Monoclinic NiInSn from first principles

NiInSn was built from AuInSn (Cm; itself made from AuIn2 by substitution) by replacing Au by Ni.

VASP relaxed the cell in LDA, with PBE PAW potentials (Ni, In_d, Sn_d), a 500 eV cutoff, Gaussian smearing of 0.1 eV. A copy was also relaxed with the machine-learned potential PET-OMat-S.

Computing times, on virtual CPUs of a shared server
Method | k-points | One run
LDA (VASP) | 6×5×6 | 3.7 min on 2 CPUs
PET-OMat-S | n/a | under 1 s on 1 CPU
One run is the wall time to compute the 9-atom cell from scratch, at fixed geometry with those k-points, plus any analysis of its bands, orbitals and charges, which differs between methods.

The density of states is a broadened average over interpolated bands, and can be 20% or more from the value at the Fermi level itself. In a related crystal, the density of states at E_F still moved on a denser k-mesh. The properties listed below are for a state with no moment on Ni.

Property | Method and value
Formation energy (eV/atom) | LDA gives −0.247, PET-OMat-S gives −0.189
Volume per atom (Å³) | LDA gives 18.71, PET-OMat-S gives 20.22
Bulk modulus (GPa) | PET-OMat-S gives 79
Density of states at E_F (states/eV per atom) | LDA gives 0.39

It has no band gap in LDA.

At 0 K, PET-OMat-S finds no imaginary vibration in a supercell of 36 atoms.

{"space_group": "Cm (No. 8)", "abc_angstrom": [14.263, 4.277, 6.09], "angles": [90, 114.96, 90], "sites": [["In", "2a", 0.1703, 0, 0.4193], ["In", "2a", 0.1655, 0, 0.9198], ["In", "2a", 0.8312, 0, 0.5795], ["Sn", "2a", 0.498, 0, 0.7498], ["Sn", "2a", 0.5048, 0, 0.2547], ["Sn", "2a", 0.8303, 0, 0.0771], ["Ni", "2a", 0.9973, 0, 0.0018], ["Ni", "2a", 0.6642, 0, 0.6689], ["Ni", "2a", 0.3385, 0, 0.3291]]}